Relaxed structures: Ti5CrRh4

Films of Ti5CrRh4 were cut with (110) or (101) faces. Each has the bulk's composition, and bare surfaces. Indices refer to the conventional cell of the ordered crystal (P4/mmm). On the cubic axes of the simpler crystal in which Cr and Rh aren't told apart, (110) is of the type {110} and (101) is of the type {510}. The in-plane lattice was held at the bulk's, and all atoms relaxed.

Ti5CrRh4 (P4/mmm), relaxed in r2SCAN:
{"group": "P4/mmm", "cell": {"a": 3.001, "c": 16.107}, "sites": [["Cr", "1d", 0.5, 0.5, 0.5], ["Rh", "2h", 0.5, 0.5, 0.1107], ["Rh", "2h", 0.5, 0.5, 0.3053], ["Ti", "1a", 0, 0, 0], ["Ti", "2g", 0, 0, 0.207], ["Ti", "2g", 0, 0, 0.4101]]}

The (110) surface of Ti5CrRh4 (P4/mmm), 8.4 Å film, spin-polarized, relaxed in r2SCAN (doubtful):
40
Lattice="16.0998 0 0 0 4.2457 0 0 0 19.3265" pbc="T T F"
Ti 0 2.123 6.249
Ti 3.164 2.123 6.268
Ti 12.936 2.123 6.268
Ti 6.312 2.123 6.442
Ti 9.788 2.123 6.442
Rh 1.578 0 6.593
Rh 4.718 0 6.604
Cr 8.05 0 6.55
Rh 11.382 0 6.604
Rh 14.522 0 6.593
Ti 0 0 8.534
Ti 3.189 0 8.541
Ti 12.911 0 8.541
Cr 8.05 2.123 8.535
Ti 6.436 0 8.594
Ti 9.664 0 8.594
Rh 1.574 2.123 8.59
Rh 4.701 2.123 8.595
Rh 11.399 2.123 8.595
Rh 14.525 2.123 8.59
Rh 1.574 0 10.736
Rh 4.701 0 10.732
Rh 11.399 0 10.732
Rh 14.525 0 10.736
Ti 6.436 2.123 10.732
Ti 9.664 2.123 10.732
Cr 8.05 0 10.791
Ti 0 2.123 10.792
Ti 3.189 2.123 10.786
Ti 12.911 2.123 10.786
Rh 1.578 2.123 12.734
Rh 4.718 2.123 12.723
Rh 11.382 2.123 12.723
Rh 14.522 2.123 12.734
Cr 8.05 2.123 12.776
Ti 6.312 0 12.885
Ti 9.788 0 12.885
Ti 0 0 13.078
Ti 3.164 0 13.059
Ti 12.936 0 13.059

The (101) surface of Ti5CrRh4 (P4/mmm), 11.7 Å film, spin-polarized, relaxed in r2SCAN (doubtful):
40
Lattice="16.3773 0 0 0 3.0021 0 0 0 24.198" pbc="T T F"
Ti 9.519 0 6.301
Rh 1.351 1.501 6.76
Ti 12.7 0 7.19
Rh 4.474 1.501 7.265
Cr 7.519 1.501 7.405
Ti 16.027 0 7.779
Rh 10.534 1.501 8.041
Ti 2.741 0 8.221
Ti 5.766 0 8.88
Rh 14.269 1.501 8.87
Ti 8.732 0 9.287
Rh 0.906 1.501 9.608
Ti 12.093 0 9.686
Rh 3.918 1.501 10.133
Cr 7.025 1.501 10.571
Ti 15.325 0 10.851
Rh 10.157 1.501 11.027
Ti 2.196 0 11.409
Rh 13.124 1.501 11.622
Ti 5.329 0 11.907
Ti 8.287 0 12.291
Rh 0.493 1.501 12.576
Ti 11.42 0 12.789
Rh 3.459 1.501 13.171
Ti 14.668 0 13.347
Cr 6.591 1.501 13.627
Rh 9.698 1.501 14.065
Ti 1.523 0 14.512
Rh 12.71 1.501 14.59
Ti 4.884 0 14.911
Ti 7.851 0 15.318
Rh 15.725 1.501 15.328
Ti 10.875 0 15.977
Rh 3.082 1.501 16.157
Ti 13.967 0 16.419
Cr 6.098 1.501 16.793
Rh 9.143 1.501 16.933
Ti 0.916 0 17.008
Rh 12.265 1.501 17.438
Ti 4.097 0 17.897

The (101) surface of Ti5CrRh4 (P4/mmm), 11.7 Å film, spin-polarized, relaxed in PBEsol:
40
Lattice="16.2415 0 0 0 2.9824 0 0 0 24.198" pbc="T T F"
Ti 8.908 0 6.534
Rh 1.32 1.491 6.789
Rh 4.524 1.491 7.225
Ti 12.438 0 7.365
Cr 7.438 1.491 7.647
Ti 15.843 0 7.782
Rh 10.402 1.491 8.112
Ti 2.789 0 8.167
Ti 5.844 0 8.852
Rh 14.04 1.491 8.896
Ti 8.703 0 9.446
Rh 0.868 1.491 9.543
Ti 11.932 0 9.85
Rh 3.925 1.491 10.06
Cr 7.027 1.491 10.616
Ti 15.174 0 10.805
Rh 10.074 1.491 11.16
Ti 2.195 0 11.292
Rh 13.043 1.491 11.731
Ti 5.338 0 11.825
Ti 8.166 0 12.373
Rh 0.46 1.491 12.467
Ti 11.308 0 12.906
Rh 3.43 1.491 13.038
Ti 14.571 0 13.393
Cr 6.477 1.491 13.582
Rh 9.578 1.491 14.138
Ti 1.572 0 14.348
Rh 12.636 1.491 14.655
Ti 4.801 0 14.752
Ti 7.659 0 15.346
Rh 15.705 1.491 15.302
Ti 10.714 0 16.031
Rh 3.101 1.491 16.086
Ti 13.902 0 16.416
Cr 6.066 1.491 16.551
Ti 1.066 0 16.833
Rh 8.98 1.491 16.973
Rh 12.184 1.491 17.409
Ti 4.595 0 17.664
